Relaxed structures: LaAs

A uniaxial stress strained LaAs along [110]. Positive strain is tensile. The atoms and the rest of the lattice relaxed, so that the only stress is the imposed one.

LaAs (Fm-3m), relaxed in PBE+D3(BJ) (Quantum ESPRESSO):
{"group": "Fm-3m", "cell": {"a": 6.126}, "sites": [["As", "4b", 0, 0, 0.5], ["La", "4a", 0, 0, 0]]}

LaAs (Fm-3m), +0.5% uniaxial strain along [110], relaxed in PBEsol (VASP):
{"group": "Immm", "cell": {"a": 4.309, "b": 4.342, "c": 6.108}, "sites": [["As", "2c", 0, 0, 0.5], ["La", "2a", 0, 0, 0]]}

LaAs (Fm-3m), +0.5% uniaxial strain along [110], relaxed in optB88-vdW (CP2K):
{"group": "Immm", "cell": {"a": 4.38, "b": 4.413, "c": 6.207}, "sites": [["As", "2c", 0, 0, 0.5], ["La", "2a", 0, 0, 0]]}

LaAs (Fm-3m), +1% uniaxial strain along [110], relaxed in PBEsol (VASP):
{"group": "Immm", "cell": {"a": 4.298, "b": 4.364, "c": 6.106}, "sites": [["As", "2c", 0, 0, 0.5], ["La", "2a", 0, 0, 0]]}

LaAs (Fm-3m), +1% uniaxial strain along [110], relaxed in optB88-vdW (CP2K):
{"group": "Immm", "cell": {"a": 4.37, "b": 4.434, "c": 6.205}, "sites": [["As", "2c", 0, 0, 0.5], ["La", "2a", 0, 0, 0]]}

LaAs (Fm-3m), +1.5% uniaxial strain along [110], relaxed in PBEsol (VASP):
{"group": "Immm", "cell": {"a": 4.287, "b": 4.385, "c": 6.104}, "sites": [["As", "2c", 0, 0, 0.5], ["La", "2a", 0, 0, 0]]}

LaAs (Fm-3m), +1.5% uniaxial strain along [110], relaxed in PBE+D3(BJ) (Quantum ESPRESSO):
{"group": "Immm", "cell": {"a": 4.298, "b": 4.397, "c": 6.12}, "sites": [["As", "2c", 0, 0, 0.5], ["La", "2a", 0, 0, 0]]}

LaAs (Fm-3m), +1.5% uniaxial strain along [110], relaxed in r2SCAN (VASP):
{"group": "Immm", "cell": {"a": 4.353, "b": 4.448, "c": 6.188}, "sites": [["As", "2c", 0, 0, 0.5], ["La", "2a", 0, 0, 0]]}

LaAs (Fm-3m), +1.5% uniaxial strain along [110], relaxed in optB88-vdW (CP2K):
{"group": "Immm", "cell": {"a": 4.36, "b": 4.456, "c": 6.202}, "sites": [["As", "2c", 0, 0, 0.5], ["La", "2a", 0, 0, 0]]}

LaAs (Fm-3m), +1.5% uniaxial strain along [110], other dimensions held, relaxed in PBEsol (VASP):
{"group": "Immm", "cell": {"a": 4.32, "b": 4.385, "c": 6.11}, "sites": [["As", "2c", 0, 0, 0.5], ["La", "2a", 0, 0, 0]]}

LaAs (Fm-3m), +1.5% uniaxial strain along [110], other dimensions held, relaxed in optB88-vdW (CP2K):
{"group": "Immm", "cell": {"a": 4.391, "b": 4.456, "c": 6.209}, "sites": [["As", "2c", 0, 0, 0.5], ["La", "2a", 0, 0, 0]]}
